Computed properties of Hf3Zr3FeSe2 (P31m)

Hf3Zr3FeSe2 was derived from Hf6FeSe2 (P-62m) by making a 2 + 2 superlattice of Hf and Zr (0001) planes (on the ordered crystal's own axes).

We optimised the atoms and lattice with plane-wave r2SCAN in our DFT code, keeping the symmetry. For comparison we relaxed it with the hybrid HSE06 (our DFT code) and PBEsol (VASP).

Computing times, on virtual CPUs of a shared AMD EPYC server
Method | k-points | One run
r2SCAN (our DFT code) | 4×5×5 | 83 s on 2 CPUs
r2SCAN (VASP) | 4×5×5 | not given
PBEsol (VASP) | 4×5×5 | not given
r2SCAN+rVV10 (our DFT code) | 4×5×5 | 62 s on 2 CPUs
HSE06 (our DFT code) | 4×5×5 | 1.8 min on 12 CPUs
HSE12 (our DFT code) | 4×5×5 | 97 s on 12 CPUs
PBEsol+DMFT (w2dynamics) | 6×6×6 | not given
One run is the wall time to compute the 18-atom cell from scratch, at fixed geometry with those k-points, plus any analysis of its bands, orbitals and charges, which differs between methods. DMFT's k-points and times are for primitive cells, which can have fewer atoms, and one run covers its bands and all the iterations of its loop.

The properties listed below are for a state with no moment on Fe. HSE06 tends to make a metal's bands too wide and its moments too large, so a GGA is often nearer to measurement. The density of states is a broadened average over interpolated bands, and can be 20% or more from the value at the Fermi level itself.

data_Hf3Zr3FeSe2
_symmetry_space_group_name_H-M 'P31m'
_symmetry_Int_Tables_number 157
_cell_length_a 7.518
_cell_length_b 7.518
_cell_length_c 6.981
_cell_angle_alpha 90
_cell_angle_beta 90
_cell_angle_gamma 120
loop_
_atom_site_label
_atom_site_fract_x
_atom_site_fract_y
_atom_site_fract_z
Fe1 0 0 0.987
Fe2 0 0 0.5141
Se1 0.3333 0.6667 0.7481
Se2 0.3333 0.6667 0.2516
Zr1 0 0.5871 0.0018
Hf1 0 0.5901 0.498
Zr2 0 0.2512 0.7488
Hf2 0 0.2391 0.2511

At 0 K, the machine-learned potential MACE-MPA-0 finds no imaginary vibration at the zone centre.

Method | Formation energy (eV/atom) | Volume per atom (Å³) | Density of states within 0.4 eV of E_F (states/eV per atom)
r2SCAN | −0.632 | 18.99 | 0.63
HSE06 | −0.541 | 18.89 | 0.42
PBEsol | −0.707 | 18.42 | 0.71

It has no band gap in r2SCAN, and the states at the Fermi level are mainly Zr d and Hf d. It has none in HSE06 or HSE12 either. SCAN+rVV10 in the program VASP has no result, as its relaxation didn't settle in 14 steps. Dynamical mean-field theory (PBEsol+DMFT in w2dynamics; U = 6.6 eV and J = 0.82 eV on Fe d; a static U of 3 eV on Se p) describes the paramagnet at 600 K. Such results depend on U and J, and some true Mott insulators stay metals. The paramagnet is a Fermi liquid. It has a mass enhancement of 1.1 and no large unscreened d moment.